Magnetic moments of BaSrV4O8 (P21)

The starting structure is that of SrAl2O4 (P21), with Al replaced by V, and the Sr on one of its sites replaced by Ba.

VASP relaxed the atoms and the lattice in PBE+U, with PBE PAW potentials (O, V_pv, Sr_sv, Ba_sv_GW), a 520 eV cutoff, Gaussian smearing of 0.05 eV, U = 3.25 eV on V d and 4×3×3 k-points along the computed cell's own vectors. r2SCAN was run once at that geometry, with no U, from the same starting spins. The spins are collinear and spin–orbit coupling is left out, so no moment has an orbital part. An atom's moment is the part within a sphere round it, so the atoms' moments needn't add up to the cell's. In a test, such moments on V to Ni lay typically 0.2 to 0.4 μB from measured ordered moments. In a test, a search of spin orders like the one below ended with antiparallel spins for three in four known antiferromagnets, and with parallel ones for seven in eight ferromagnets.

Computing times, on virtual CPUs of a shared server
Method | k-points | Work | Runs | Total CPU time
PBE+U (VASP) | 4×3×3 | 1 cell of 28 atoms, relaxed | 5 | 5.4 h
r2SCAN (VASP) | 4×3×3 | 1 cell of 28 atoms, fixed geometry | 1 | 1.9 h
A total includes any relaxation, mostly from another method's geometry, and further runs for band edges, spin states, other properties or references, whose cells and meshes can differ.

The PBE+U formation energy is against the pure elements, each relaxed by the same method but with no U on V. It includes the fitted corrections of Wang et al. (2021) that the Materials Project uses: −0.687 eV for each O and −1.700 eV for each V. In a test on known compounds, such values lay typically 0.05 eV per atom from measured enthalpies, and over 0.18 in one case of ten. It doesn't show whether the crystal is stable against other compounds.

The crystal is monoclinic (P21). Its 28-atom cell in POSCAR format:
BaSrV4O8
1.0
5.6396 0 -0.0006
0 9.4646 0
-0.5492 0 8.6496
O V Sr Ba
16 8 2 2
Direct
0.6206 0.4029 0.9838
0.3794 0.9029 0.0162
0.8973 0.7245 0.4768
0.1027 0.2245 0.5232
0.8824 0.1513 0.2003
0.1176 0.6513 0.7997
0.9346 0.795 0.1458
0.0654 0.295 0.8542
0.9228 0.4786 0.2543
0.0772 0.9786 0.7457
0.3229 0.9877 0.3532
0.6771 0.4877 0.6468
0.5693 0.1607 0.7463
0.4307 0.6607 0.2537
0.4024 0.3201 0.2696
0.5976 0.8201 0.7304
0.8133 0.6724 0.6828
0.1867 0.1724 0.3172
0.2235 0.1638 0.7257
0.7765 0.6638 0.2743
0.736 0.3382 0.7926
0.264 0.8382 0.2074
0.7074 0.3292 0.1849
0.2926 0.8292 0.8151
0.213 0.4899 0.032
0.787 0.9899 0.968
0.2501 0.5015 0.4948
0.7499 0.0015 0.5052

Spin moments in μB, in the same order of atoms:
PBE+U: −0.02 −0.02 −0.02 −0.02 −0.01 −0.01 −0.02 −0.02 −0.01 −0.01 −0.02 −0.02 −0.01 −0.01 −0.02 −0.02 1.92 1.92 1.92 1.92 1.91 1.91 1.90 1.90 0.01 0.01 0.00 0.00
r2SCAN: −0.02 −0.02 −0.02 −0.02 0.00 0.00 −0.02 −0.02 0.00 0.00 −0.02 −0.02 −0.01 −0.01 −0.02 −0.02 1.88 1.88 1.88 1.88 1.86 1.86 1.85 1.85 0.01 0.01 0.01 0.01

Net spin moment of the 28-atom cell: PBE+U gives 16.00 μB, r2SCAN gives 16.00 μB
Formation energy: PBE+U gives −2.621 eV/atom
Volume: PBE+U gives 16.49 Å³ per atom

In PBE+U the state given has parallel spins, and a gap at the computed k-points. Its spins started with sizes of 3 μB on V. The crystal was first relaxed from a start with parallel spins, and two other patterns of signs were then tried at that geometry. The first state is the one given. The nearest other had antiparallel spins that cancel, and lay 6 meV per atom of V above it. So small a difference leaves the true order open. The relaxation kept the symmetry of the atoms and their starting spins. Any distortions of under 0.02 Å were then averaged out.